Relaxed structures: MnNi7

In MnNi7, one Mn atom in 4 was replaced by Ti or Fe. All runs used one cell of 32 atoms, in which the atoms and the lattice relaxed.

MnNi7 (Fm-3m), spin-polarized, relaxed in r2SCAN:
{"group": "Fm-3m", "cell": {"a": 7.024}, "sites": [["Mn", "4a", 0, 0, 0], ["Ni", "4b", 0, 0, 0.5], ["Ni", "24d", 0, 0.25, 0.25]]}

Ti substituting for Mn in MnNi7 (Fm-3m), 1 in 4, spin-polarized, relaxed in r2SCAN:
{"group": "Pm-3m", "cell": {"a": 7.036}, "sites": [["Mn", "3c", 0, 0.5, 0.5], ["Ni", "1b", 0.5, 0.5, 0.5], ["Ni", "3d", 0, 0, 0.5], ["Ni", "12i", 0, 0.2506, 0.2506], ["Ni", "12j", 0.2501, 0.2501, 0.5], ["Ti", "1a", 0, 0, 0]]}

Ti substituting for Mn in MnNi7 (Fm-3m), 1 in 4, spin-polarized, relaxed in PBEsol:
{"group": "Pm-3m", "cell": {"a": 6.99}, "sites": [["Mn", "3c", 0, 0.5, 0.5], ["Ni", "1b", 0.5, 0.5, 0.5], ["Ni", "3d", 0, 0, 0.5], ["Ni", "12i", 0, 0.2511, 0.2511], ["Ni", "12j", 0.2503, 0.2503, 0.5], ["Ti", "1a", 0, 0, 0]]}

Fe substituting for Mn in MnNi7 (Fm-3m), 1 in 4, spin-polarized, relaxed in r2SCAN:
{"group": "Pm-3m", "cell": {"a": 7.016}, "sites": [["Fe", "1a", 0, 0, 0], ["Mn", "3c", 0, 0.5, 0.5], ["Ni", "1b", 0.5, 0.5, 0.5], ["Ni", "3d", 0, 0, 0.5], ["Ni", "12i", 0, 0.2481, 0.2481], ["Ni", "12j", 0.2496, 0.2496, 0.5]]}

Fe substituting for Mn in MnNi7 (Fm-3m), 1 in 4, spin-polarized, relaxed in PBEsol:
{"group": "Pm-3m", "cell": {"a": 6.973}, "sites": [["Fe", "1a", 0, 0, 0], ["Mn", "3c", 0, 0.5, 0.5], ["Ni", "1b", 0.5, 0.5, 0.5], ["Ni", "3d", 0, 0, 0.5], ["Ni", "12i", 0, 0.2486, 0.2486], ["Ni", "12j", 0.2496, 0.2496, 0.5]]}
